Relaxed structures: Si

Films of Si with (010) faces were cut to different thicknesses. Hydrogen caps every broken bond. The in-plane lattice was held at the bulk's, and all atoms relaxed.

Si (P21/m), relaxed in r2SCAN+rVV10 (our DFT code):
{"group": "P2_1/m", "cell": {"a": 6.129, "b": 3.842, "c": 9.078, "beta": 105.1}, "sites": [["Si", "2e", 0.0425, 0.75, 0.3095], ["Si", "2e", 0.0882, 0.75, 0.0608], ["Si", "2e", 0.194, 0.75, 0.7026], ["Si", "2e", 0.3869, 0.75, 0.5055], ["Si", "2e", 0.3966, 0.75, 0.9644]]}

Si (P21/m), relaxed in LDA (CP2K):
{"group": "P2_1/m", "cell": {"a": 6.08, "b": 3.81, "c": 8.994, "beta": 105.15}, "sites": [["Si", "2e", 0.0421, 0.75, 0.3103], ["Si", "2e", 0.0881, 0.75, 0.0612], ["Si", "2e", 0.1942, 0.75, 0.7025], ["Si", "2e", 0.3873, 0.75, 0.5057], ["Si", "2e", 0.3963, 0.75, 0.9646]]}

The (010) surface of Si (P21/m), 3.8 Å film, hydrogen-capped, relaxed in HSE06 (our DFT code):
20
Lattice="9.0812 0.0188 0 -1.5922 5.9202 0 0 0 17.3749" pbc="T T F"
H 5.988 0.419 6.452
H -0.679 2.67 6.511
H 3.664 2.965 6.518
H 0.182 0.401 6.58
H 1.442 5.625 6.627
Si -0.597 3.554 7.705
Si 7.15 5.465 7.671
Si 4.817 5.645 7.705
Si 3.509 3.702 7.806
Si 1.416 4.752 7.843
Si 6.073 1.187 9.532
Si 3.98 2.237 9.569
Si 2.672 0.294 9.669
Si 0.339 0.474 9.703
Si 8.086 2.385 9.67
H 6.047 0.314 10.748
H 7.307 5.538 10.795
H 3.825 2.974 10.857
H 8.168 3.269 10.864
H 1.501 5.521 10.923

The (010) surface of Si (P21/m), 3.8 Å film, hydrogen-capped, relaxed in PBEsol (our DFT code):
20
Lattice="9.0544 0 0 -1.5998 5.9177 0 0 0 17.3749" pbc="T T F"
H 5.954 0.416 6.44
H -0.691 2.645 6.506
H 3.651 2.942 6.508
H 0.205 0.423 6.58
H 1.436 5.633 6.624
Si -0.609 3.549 7.702
Si 7.12 5.45 7.669
Si 4.787 5.637 7.703
Si 3.492 3.688 7.806
Si 1.405 4.744 7.843
Si 6.05 1.174 9.531
Si 3.962 2.23 9.569
Si 2.668 0.281 9.671
Si 0.335 0.468 9.706
Si 8.063 2.369 9.672
H 6.018 0.285 10.751
H 7.249 5.495 10.794
H 3.803 2.976 10.867
H 8.146 3.273 10.869
H 1.501 5.501 10.935

The (010) surface of Si (P21/m), 3.8 Å film, hydrogen-capped, relaxed in r2SCAN (our DFT code):
20
Lattice="9.0955 0.0132 0 -1.5984 5.9251 0 0 0 17.3749" pbc="T T F"
H 6.001 0.414 6.453
H -0.69 2.672 6.513
H 3.67 2.966 6.519
H 0.183 0.398 6.584
H 1.444 5.626 6.63
Si -0.602 3.557 7.705
Si 7.157 5.461 7.673
Si 4.822 5.647 7.707
Si 3.512 3.703 7.808
Si 1.416 4.75 7.843
Si 6.081 1.188 9.532
Si 3.985 2.235 9.567
Si 2.675 0.292 9.667
Si 0.34 0.477 9.702
Si 8.099 2.382 9.67
H 6.053 0.313 10.745
H 7.314 5.54 10.791
H 3.827 2.972 10.856
H 8.187 3.266 10.862
H 1.497 5.524 10.922

The (010) surface of Si (P21/m), 3.8 Å film, hydrogen-capped, relaxed in r2SCAN+rVV10 (our DFT code):
20
Lattice="9.0775 0.0058 0 -1.6001 5.9162 0 0 0 17.3749" pbc="T T F"
H 5.981 0.419 6.453
H -0.7 2.659 6.513
H 3.665 2.95 6.519
H 0.194 0.405 6.586
H 1.44 5.622 6.63
Si -0.608 3.548 7.702
Si 7.14 5.45 7.67
Si 4.806 5.639 7.705
Si 3.504 3.691 7.805
Si 1.41 4.741 7.839
Si 6.067 1.181 9.536
Si 3.974 2.231 9.57
Si 2.672 0.283 9.67
Si 0.338 0.472 9.705
Si 8.085 2.374 9.673
H 6.037 0.3 10.745
H 7.283 5.517 10.789
H 3.813 2.972 10.856
H 8.178 3.263 10.862
H 1.496 5.503 10.921

The (010) surface of Si (P21/m), 3.8 Å film, hydrogen-capped, relaxed in LDA (CP2K):
20
Lattice="8.9938 0.0006 0 -1.5887 5.8692 0 0 0 17.3749" pbc="T T F"
H 5.918 0.416 6.465
H -0.684 2.611 6.53
H 3.629 2.918 6.528
H 0.197 0.424 6.604
H 1.425 5.585 6.643
Si -0.604 3.516 7.71
Si 7.071 5.403 7.679
Si 4.757 5.591 7.716
Si 3.47 3.658 7.815
Si 1.396 4.701 7.85
Si 6.009 1.169 9.525
Si 3.935 2.212 9.56
Si 2.648 0.279 9.659
Si 0.334 0.467 9.696
Si 8.009 2.353 9.665
H 5.98 0.285 10.731
H 3.776 2.951 10.847
H 8.089 3.259 10.845
H 7.208 5.446 10.771
H 1.487 5.454 10.909

The (010) surface of Si (P21/m), 5.8 Å film, hydrogen-capped, relaxed in HSE06 (our DFT code):
25
Lattice="9.0812 0.0188 0 -1.5922 5.9202 0 0 0 19.2961" pbc="T T F"
H 5.917 0.426 6.547
H 8.357 2.694 6.493
H 3.72 2.951 6.524
H 0.083 0.424 6.568
H 1.488 5.566 6.551
Si -0.631 3.577 7.673
Si 7.105 5.472 7.671
Si 3.509 3.651 7.826
Si 1.416 4.732 7.792
Si 4.772 5.635 7.782
Si 2.695 0.249 9.648
Si 0.371 0.523 9.648
Si 6.086 1.16 9.648
Si 3.975 2.228 9.648
Si 8.097 2.414 9.648
Si 3.509 3.651 11.47
Si 1.416 4.732 11.505
Si 4.772 5.635 11.514
Si -0.631 3.577 11.623
Si 7.105 5.472 11.625
H 0.083 0.424 12.729
H 5.917 0.426 12.75
H 1.488 5.566 12.745
H 8.357 2.694 12.803
H 3.72 2.951 12.772

The (010) surface of Si (P21/m), 5.8 Å film, hydrogen-capped, relaxed in PBEsol (our DFT code):
25
Lattice="9.0544 0 0 -1.5998 5.9177 0 0 0 19.2961" pbc="T T F"
H 5.881 0.42 6.54
H 8.317 2.65 6.489
H 3.708 2.929 6.515
H 1.486 5.566 6.545
H 0.094 0.448 6.567
Si -0.644 3.574 7.671
Si 7.071 5.457 7.672
Si 3.49 3.632 7.828
Si 1.405 4.72 7.793
Si 4.738 5.622 7.786
Si 2.696 0.236 9.648
Si 0.375 0.524 9.648
Si 6.064 1.147 9.648
Si 3.962 2.219 9.648
Si 8.071 2.398 9.648
Si 3.49 3.632 11.468
Si 1.405 4.72 11.503
Si 4.738 5.622 11.51
Si -0.644 3.574 11.626
Si 7.071 5.457 11.624
H 0.094 0.448 12.729
H 5.881 0.42 12.756
H 8.317 2.65 12.807
H 3.708 2.929 12.782
H 1.486 5.566 12.751

The (010) surface of Si (P21/m), 5.8 Å film, hydrogen-capped, relaxed in r2SCAN (our DFT code):
25
Lattice="9.0955 0.0132 0 -1.5984 5.9251 0 0 0 19.2961" pbc="T T F"
H 5.932 0.422 6.547
H 8.361 2.693 6.494
H 3.723 2.954 6.524
H 0.084 0.421 6.57
H 1.488 5.564 6.552
Si -0.636 3.58 7.674
Si 7.113 5.47 7.674
Si 3.512 3.651 7.827
Si 1.415 4.731 7.792
Si 4.778 5.636 7.784
Si 2.698 0.248 9.648
Si 0.374 0.531 9.648
Si 6.093 1.16 9.648
Si 3.98 2.227 9.648
Si 8.107 2.411 9.648
Si 3.512 3.651 11.47
Si 1.415 4.731 11.504
Si 4.778 5.636 11.512
Si -0.636 3.58 11.622
Si 7.113 5.47 11.622
H 0.084 0.421 12.726
H 5.932 0.422 12.749
H 1.488 5.564 12.745
H 8.361 2.693 12.802
H 3.723 2.954 12.773

The (010) surface of Si (P21/m), 5.8 Å film, hydrogen-capped, relaxed in r2SCAN+rVV10 (our DFT code):
25
Lattice="9.0775 0.0058 0 -1.6001 5.9162 0 0 0 19.2961" pbc="T T F"
H 5.913 0.424 6.548
H 8.332 2.672 6.495
H 3.717 2.935 6.524
H 0.093 0.428 6.572
H 1.485 5.56 6.553
Si -0.642 3.572 7.671
Si 7.096 5.458 7.673
Si 3.503 3.637 7.824
Si 1.41 4.72 7.789
Si 4.762 5.626 7.782
Si 2.696 0.241 9.648
Si 0.375 0.53 9.648
Si 6.08 1.154 9.648
Si 3.971 2.221 9.648
Si 8.09 2.403 9.648
Si 3.503 3.637 11.472
Si 1.41 4.72 11.507
Si 4.762 5.626 11.514
Si -0.642 3.572 11.625
Si 7.096 5.458 11.623
H 0.093 0.428 12.724
H 5.913 0.424 12.748
H 1.485 5.56 12.744
H 8.332 2.672 12.802
H 3.717 2.935 12.772

The (010) surface of Si (P21/m), 5.8 Å film, hydrogen-capped, relaxed in LDA (CP2K):
25
Lattice="8.9938 0.0006 0 -1.5887 5.8692 0 0 0 19.2961" pbc="T T F"
H 8.264 2.616 6.522
H 3.685 2.906 6.542
H 5.844 0.418 6.57
H 0.088 0.45 6.602
H 1.477 5.523 6.576
Si -0.639 3.543 7.686
Si 7.023 5.41 7.691
Si 3.467 3.603 7.844
Si 1.396 4.679 7.809
Si 4.709 5.577 7.805
Si 2.674 0.235 9.648
Si 0.372 0.526 9.648
Si 6.023 1.144 9.648
Si 3.933 2.2 9.648
Si 8.016 2.383 9.648
Si 3.467 3.603 11.452
Si 1.396 4.679 11.487
Si 4.709 5.577 11.491
Si -0.639 3.543 11.61
Si 7.023 5.41 11.605
H 5.844 0.418 12.726
H 0.088 0.45 12.694
H 1.477 5.523 12.72
H 8.264 2.616 12.774
H 3.685 2.906 12.754

The (010) surface of Si (P21/m), 7.7 Å film, hydrogen-capped, relaxed in HSE06 (our DFT code):
30
Lattice="9.0812 0.0188 0 -1.5922 5.9202 0 0 0 21.2174" pbc="T T F"
H 5.941 0.423 6.532
H -0.672 2.693 6.473
H 3.72 2.95 6.532
H 0.094 0.426 6.568
H 1.505 5.598 6.577
Si -0.607 3.583 7.664
Si 7.121 5.469 7.671
Si 3.517 3.661 7.829
Si 1.433 4.751 7.809
Si 4.785 5.639 7.776
Si 0.398 0.52 9.646
Si 6.09 1.167 9.64
Si 8.12 2.392 9.624
Si 2.722 0.259 9.676
Si 3.979 2.268 9.67
Si 3.51 3.671 11.548
Si 4.767 5.68 11.542
Si -0.631 3.547 11.593
Si 1.399 4.772 11.577
Si 7.091 5.419 11.571
Si 2.704 0.3 13.441
Si 6.056 1.188 13.408
Si 3.972 2.278 13.388
Si 0.368 0.47 13.547
Si 8.096 2.356 13.553
H 5.984 0.341 14.64
H 7.395 5.513 14.65
H 3.769 2.989 14.686
H 8.161 3.246 14.745
H 1.548 5.516 14.685

The (010) surface of Si (P21/m), 7.7 Å film, hydrogen-capped, relaxed in PBEsol (our DFT code):
30
Lattice="9.0544 0 0 -1.5998 5.9177 0 0 0 21.2174" pbc="T T F"
H 5.908 0.417 6.527
H -0.68 2.67 6.468
H 3.708 2.928 6.523
H 0.106 0.451 6.57
H 1.505 5.601 6.573
Si -0.619 3.581 7.663
Si 7.089 5.455 7.673
Si 3.499 3.643 7.832
Si 1.423 4.742 7.812
Si 4.753 5.627 7.781
Si 0.404 0.52 9.649
Si 6.067 1.157 9.642
Si 8.096 2.374 9.624
Si 2.727 0.249 9.679
Si 3.966 2.263 9.673
Si 3.488 3.655 11.545
Si 4.728 5.668 11.539
Si -0.641 3.544 11.594
Si 1.388 4.761 11.575
Si 7.05 5.397 11.568
Si 2.702 0.291 13.436
Si 6.032 1.176 13.405
Si 3.956 2.275 13.386
Si 0.366 0.462 13.544
Si 8.073 2.337 13.555
H 5.95 0.316 14.645
H 7.349 5.466 14.647
H 3.747 2.99 14.694
H 8.135 3.247 14.75
H 1.547 5.5 14.691

The (010) surface of Si (P21/m), 7.7 Å film, hydrogen-capped, relaxed in r2SCAN (our DFT code):
30
Lattice="9.0955 0.0132 0 -1.5984 5.9251 0 0 0 21.2174" pbc="T T F"
H 5.957 0.418 6.532
H -0.682 2.696 6.473
H 3.723 2.953 6.53
H 0.096 0.422 6.571
H 1.504 5.595 6.576
Si -0.612 3.584 7.665
Si 7.13 5.466 7.673
Si 3.52 3.661 7.829
Si 1.433 4.75 7.809
Si 4.792 5.64 7.777
Si 0.399 0.525 9.648
Si 6.097 1.167 9.64
Si 8.13 2.389 9.625
Si 2.725 0.258 9.675
Si 3.984 2.268 9.669
Si 3.513 3.671 11.549
Si 4.772 5.681 11.543
Si -0.633 3.549 11.593
Si 1.4 4.772 11.577
Si 7.098 5.413 11.57
Si 2.705 0.299 13.44
Si 6.064 1.189 13.409
Si 3.977 2.277 13.389
Si 0.367 0.472 13.544
Si 8.109 2.354 13.552
H 5.993 0.343 14.641
H 7.401 5.516 14.647
H 3.774 2.986 14.687
H 8.179 3.243 14.744
H 1.54 5.52 14.686

The (010) surface of Si (P21/m), 7.7 Å film, hydrogen-capped, relaxed in r2SCAN+rVV10 (our DFT code):
30
Lattice="9.0775 0.0058 0 -1.6001 5.9162 0 0 0 21.2174" pbc="T T F"
H 5.939 0.421 6.533
H -0.69 2.684 6.474
H 3.716 2.935 6.532
H 0.106 0.429 6.574
H 1.501 5.592 6.578
Si -0.617 3.577 7.663
Si 7.113 5.455 7.673
Si 3.511 3.648 7.828
Si 1.427 4.74 7.808
Si 4.776 5.631 7.776
Si 0.4 0.525 9.649
Si 6.083 1.161 9.641
Si 8.114 2.38 9.625
Si 2.723 0.254 9.676
Si 3.976 2.263 9.67
Si 3.502 3.659 11.548
Si 4.755 5.668 11.542
Si -0.636 3.542 11.593
Si 1.395 4.761 11.576
Si 7.077 5.397 11.568
Si 2.701 0.291 13.441
Si 6.051 1.182 13.41
Si 3.966 2.274 13.39
Si 0.365 0.467 13.544
Si 8.095 2.345 13.554
H 5.976 0.33 14.639
H 7.372 5.493 14.644
H 3.762 2.987 14.686
H 8.168 3.238 14.743
H 1.538 5.501 14.684

The (010) surface of Si (P21/m), 7.7 Å film, hydrogen-capped, relaxed in LDA (CP2K):
30
Lattice="8.9938 0.0006 0 -1.5887 5.8692 0 0 0 21.2174" pbc="T T F"
H -0.671 2.635 6.51
H 5.871 0.413 6.564
H 0.1 0.453 6.613
H 3.683 2.903 6.558
H 1.497 5.558 6.613
Si -0.612 3.549 7.686
Si 7.042 5.408 7.701
Si 1.415 4.7 7.837
Si 4.724 5.58 7.807
Si 3.477 3.613 7.855
Si 6.026 1.151 9.65
Si 8.04 2.358 9.631
Si 2.703 0.247 9.687
Si 0.4 0.521 9.658
Si 3.938 2.243 9.681
Si 3.467 3.627 11.537
Si 4.702 5.623 11.53
Si -0.635 3.512 11.586
Si 1.379 4.718 11.568
Si 7.005 5.349 11.559
Si 2.681 0.29 13.41
Si 5.99 1.169 13.38
Si 3.929 2.257 13.362
Si 0.364 0.462 13.517
Si 8.017 2.321 13.531
H 5.909 0.312 14.605
H 7.305 5.417 14.604
H 3.722 2.967 14.659
H 8.076 3.235 14.708
H 1.534 5.457 14.654

The (010) surface of Si (P21/m), 9.6 Å film, hydrogen-capped, relaxed in HSE06 (our DFT code):
35
Lattice="9.0812 0.0188 0 -1.5922 5.9202 0 0 0 23.1387" pbc="T T F"
H 5.925 0.427 6.549
H -0.695 2.697 6.462
H 3.717 2.943 6.538
H 0.074 0.422 6.564
H 1.497 5.581 6.571
Si -0.626 3.578 7.658
Si 7.109 5.466 7.669
Si 3.507 3.654 7.833
Si 1.421 4.739 7.806
Si 4.775 5.634 7.784
Si 0.382 0.522 9.647
Si 8.104 2.389 9.616
Si 2.711 0.251 9.67
Si 6.076 1.153 9.655
Si 3.968 2.259 9.677
Si -0.643 3.569 11.569
Si 3.511 3.632 11.569
Si 1.406 4.765 11.569
Si 7.068 5.414 11.569
Si 4.741 5.675 11.569
Si 2.711 0.251 13.469
Si 0.382 0.522 13.492
Si 6.076 1.153 13.484
Si 3.968 2.259 13.462
Si 8.104 2.389 13.523
Si 3.507 3.654 15.305
Si 1.421 4.739 15.333
Si 4.775 5.634 15.355
Si -0.626 3.578 15.48
Si 7.109 5.466 15.47
H 0.074 0.422 16.575
H 5.925 0.427 16.59
H 3.717 2.943 16.6
H 1.497 5.581 16.568
H -0.695 2.697 16.677

The (010) surface of Si (P21/m), 9.6 Å film, hydrogen-capped, relaxed in PBEsol (our DFT code):
35
Lattice="9.0544 0 0 -1.5998 5.9177 0 0 0 23.1387" pbc="T T F"
H 5.885 0.422 6.548
H -0.702 2.67 6.453
H 3.704 2.918 6.532
H 0.083 0.451 6.569
H 1.495 5.583 6.567
Si -0.64 3.573 7.654
Si 7.074 5.454 7.676
Si 3.488 3.635 7.84
Si 1.407 4.731 7.811
Si 4.739 5.622 7.794
Si 8.081 2.37 9.617
Si 2.719 0.24 9.678
Si 0.391 0.518 9.654
Si 6.054 1.142 9.66
Si 3.958 2.252 9.675
Si -0.658 3.565 11.569
Si 3.49 3.612 11.569
Si 1.391 4.749 11.569
Si 7.026 5.396 11.569
Si 4.701 5.663 11.569
Si 2.719 0.24 13.461
Si 0.391 0.518 13.484
Si 6.054 1.142 13.478
Si 3.958 2.252 13.464
Si 8.081 2.37 13.522
Si 3.488 3.635 15.299
Si 1.407 4.731 15.328
Si 4.739 5.622 15.345
Si -0.64 3.573 15.485
Si 7.074 5.454 15.462
H 5.885 0.422 16.59
H 0.083 0.451 16.57
H 3.704 2.918 16.606
H 1.495 5.583 16.572
H -0.702 2.67 16.685

The (010) surface of Si (P21/m), 9.6 Å film, hydrogen-capped, relaxed in r2SCAN+rVV10 (our DFT code):
35
Lattice="9.0775 0.0058 0 -1.6001 5.9162 0 0 0 23.1387" pbc="T T F"
H -0.709 2.688 6.462
H 3.712 2.928 6.537
H 0.085 0.426 6.571
H 5.919 0.421 6.554
H 1.491 5.576 6.568
Si -0.634 3.572 7.656
Si 7.1 5.453 7.673
Si 3.501 3.641 7.832
Si 1.412 4.732 7.802
Si 4.763 5.621 7.789
Si 0.386 0.523 9.649
Si 8.098 2.376 9.619
Si 2.713 0.246 9.672
Si 6.068 1.148 9.659
Si 3.966 2.256 9.672
Si -0.65 3.564 11.569
Si 3.5 3.619 11.569
Si 1.394 4.757 11.569
Si 7.059 5.398 11.569
Si 4.734 5.659 11.569
Si 2.713 0.246 13.467
Si 0.386 0.523 13.489
Si 6.068 1.148 13.48
Si 3.966 2.256 13.466
Si 8.098 2.376 13.52
Si 3.501 3.641 15.307
Si 1.412 4.732 15.337
Si 4.763 5.621 15.35
Si -0.634 3.572 15.482
Si 7.1 5.453 15.466
H 0.085 0.426 16.568
H 5.919 0.421 16.585
H 3.712 2.928 16.601
H 1.491 5.576 16.571
H -0.709 2.688 16.676

The (010) surface of Si (P21/m), 9.6 Å film, hydrogen-capped, relaxed in LDA (CP2K):
35
Lattice="8.9938 0.0006 0 -1.5887 5.8692 0 0 0 23.1387" pbc="T T F"
H -0.691 2.634 6.506
H 5.849 0.416 6.597
H 0.08 0.458 6.623
H 3.678 2.895 6.574
H 1.488 5.54 6.612
Si -0.632 3.544 7.688
Si 7.029 5.408 7.712
Si 1.399 4.689 7.841
Si 4.711 5.573 7.831
Si 3.465 3.606 7.87
Si 8.023 2.353 9.632
Si 2.695 0.24 9.69
Si 0.388 0.519 9.671
Si 6.012 1.137 9.676
Si 3.93 2.233 9.691
Si -0.655 3.538 11.569
Si 3.464 3.581 11.569
Si 1.38 4.709 11.569
Si 6.978 5.351 11.569
Si 4.673 5.614 11.569
Si 2.695 0.24 13.449
Si 3.93 2.233 13.448
Si 0.388 0.519 13.467
Si 6.012 1.137 13.462
Si 8.023 2.353 13.506
Si 3.465 3.606 15.269
Si 1.399 4.689 15.298
Si 4.711 5.573 15.308
Si 7.029 5.408 15.427
Si -0.632 3.544 15.451
H 5.849 0.416 16.542
H 0.08 0.458 16.516
H 1.488 5.54 16.527
H -0.691 2.634 16.633
H 3.678 2.895 16.565
